Relaxed structures: Ge5SiN8

The amount of Bi in Ge5SiN8 was varied, by putting it in place of one Ge atom (site 2 of 2) in cells of 28 and 14 atoms. In each cell the atoms and the lattice relaxed.

Ge5SiN8 (I-4), relaxed in PBE (GPAW):
{"group": "I-4", "cell": {"a": 6.854, "c": 6.793}, "sites": [["Ge", "2d", 0, 0.5, 0.75], ["Ge", "8g", 0.1299, 0.7503, 0.1278], ["N", "8g", 0.0249, 0.2783, 0.9047], ["N", "8g", 0.0253, 0.2124, 0.3538], ["Si", "2b", 0, 0, 0.5]]}

Bi substituting for Ge (site 2 of 2) in Ge5SiN8 (I-4), 10% Bi, spin-polarized, relaxed in PBE (GPAW):
{"group": "P-4", "cell": {"a": 6.92, "c": 6.988}, "sites": [["Bi", "1b", 0, 0, 0.5], ["Ge", "1c", 0.5, 0.5, 0], ["Ge", "4h", 0.1297, 0.744, 0.109], ["Ge", "4h", 0.2515, 0.3872, 0.3712], ["N", "4h", 0.0243, 0.2571, 0.3245], ["N", "4h", 0.0266, 0.2863, 0.8865], ["N", "4h", 0.2147, 0.5324, 0.6008], ["N", "4h", 0.2853, 0.531, 0.1499], ["Si", "2g", 0, 0.5, 0.7418]]}

Bi substituting for Ge (site 2 of 2) in Ge5SiN8 (I-4), 20% Bi, spin-polarized, relaxed in PBE (GPAW):
{"group": "I-4", "cell": {"a": 7.027, "c": 7.134}, "sites": [["Bi", "2d", 0, 0.5, 0.75], ["Ge", "8g", 0.1147, 0.7536, 0.1334], ["N", "8g", 0.0301, 0.2516, 0.9178], ["N", "8g", 0.032, 0.2152, 0.3596], ["Si", "2b", 0, 0, 0.5]]}
